Relaxed structures: Sr2PbSnO6

Biaxial strain was applied to Sr2PbSnO6 in the (001) plane. Positive strain is tensile. Indices refer to the conventional cell of the ordered crystal (C2/m). The atoms and the rest of the lattice relaxed, so that the only stress is the imposed one.

Sr2PbSnO6 (C2/m), +1.5% biaxial strain in the (001) plane, relaxed in PBE (Quantum ESPRESSO):
{"group": "C2/m", "cell": {"a": 10.167, "b": 5.982, "c": 5.922, "beta": 124.58}, "sites": [["O", "4i", 0.2431, 0, 0.1479], ["O", "8j", 0.0553, 0.2438, 0.2987], ["Pb", "2d", 0, 0.5, 0.5], ["Sn", "2a", 0, 0, 0], ["Sr", "4i", 0.2483, 0, 0.7314]]}

Sr2PbSnO6 (C2/m), +3% biaxial strain in the (001) plane, relaxed in PBE (Quantum ESPRESSO):
{"group": "C2/m", "cell": {"a": 10.081, "b": 6.07, "c": 5.91, "beta": 123.4}, "sites": [["O", "4i", 0.2429, 0, 0.1473], ["O", "8j", 0.0553, 0.2426, 0.2993], ["Pb", "2d", 0, 0.5, 0.5], ["Sn", "2a", 0, 0, 0], ["Sr", "4i", 0.2453, 0, 0.7269]]}

Sr2PbSnO6 (C2/m), +4.5% biaxial strain in the (001) plane, relaxed in PBE (Quantum ESPRESSO):
{"group": "C2/m", "cell": {"a": 10.006, "b": 6.159, "c": 5.904, "beta": 122.27}, "sites": [["O", "4i", 0.2424, 0, 0.1459], ["O", "8j", 0.0554, 0.2417, 0.3001], ["Pb", "2d", 0, 0.5, 0.5], ["Sn", "2a", 0, 0, 0], ["Sr", "4i", 0.2425, 0, 0.7226]]}

Sr2PbSnO6 (C2/m), +4.5% biaxial strain in the (001) plane, other dimensions held, relaxed in PBE (Quantum ESPRESSO):
{"group": "C2/m", "cell": {"a": 10.313, "b": 6.159, "c": 6.031, "beta": 123.82}, "sites": [["O", "4i", 0.2406, 0, 0.145], ["O", "8j", 0.0561, 0.243, 0.2997], ["Pb", "2d", 0, 0.5, 0.5], ["Sn", "2a", 0, 0, 0], ["Sr", "4i", 0.2464, 0, 0.726]]}
